Computed properties of NaLiSn2I6 (R3)

NaLiSn2I6 was modelled from NaLiSn2Cl6 (R3) by replacing Cl by I.

The geometry is from PBEsol (our DFT code, 420 eV cutoff) under symmetry constraints. Values from the hybrid HSE06 (our DFT code) and the hybrid HISS+SOC (our DFT code) follow a separate relaxation.

Computing times, on virtual CPUs of a shared AMD EPYC server
Method | k-points | One run
PBEsol (our DFT code) | 4×4×4 | 39 s on 1 CPU
r2SCAN (our DFT code) | 4×4×4 | 43 s on 1 CPU
MS0 (VASP) | 4×4×4 | not given
HSE06 (our DFT code) | 2×2×2 | 58 s on 1 CPU
HISS+SOC (our DFT code) | 2×2×2 | 2.3 min on 4 CPUs
One run is the wall time to compute the 10-atom cell from scratch, at fixed geometry with those k-points, plus any analysis of its bands, orbitals and charges, which differs between methods. Semilocal runs correct the energies, forces and stresses of HSE06 (our DFT code) and HISS+SOC (our DFT code) for a coarse k-mesh, and a single run's time leaves them out.

The formation energy's elemental references include the I2 molecule. HISS is a doubly range-separated hybrid on PBE, with exact exchange only at middle range. The HSE06 k-mesh is coarse, which can put its gap about 0.05 eV off.

Property | Method and value
Band gap (eV) | PBEsol gives 1.51, HSE06 gives 2.47, HISS+SOC gives 2.52
Formation energy (eV/atom) | PBEsol gives −0.964, HSE06 gives −0.928
Volume per atom (Å³) | PBEsol gives 36.97, HSE06 gives 39.78, HISS+SOC gives 39.88
Mean static permittivity | PBEsol gives 25.4

In PBEsol the gap is indirect; the valence edge is mainly I p and Sn s; the conduction edge is mainly Sn p.

At 0 K, PBEsol finds no imaginary vibration at the zone centre.

The crystal is trigonal (R3). Its primitive cell in JSON:
{"lattice_angstrom": [[3.8725, 2.2358, 7.1162], [-3.8725, 2.2358, 7.1162], [0.0, -4.4716, 7.1162]], "species": ["Li", "Na", "I", "I", "I", "I", "I", "I", "Sn", "Sn"], "fractional": [[0.49, 0.49, 0.49], [0.9947, 0.9947, 0.9947], [0.5887, 0.8763, 0.2341], [0.8763, 0.2341, 0.5887], [0.2341, 0.5887, 0.8763], [0.3992, 0.1011, 0.7102], [0.1011, 0.7102, 0.3992], [0.7102, 0.3992, 0.1011], [0.8119, 0.8119, 0.8119], [0.3078, 0.3078, 0.3078]]}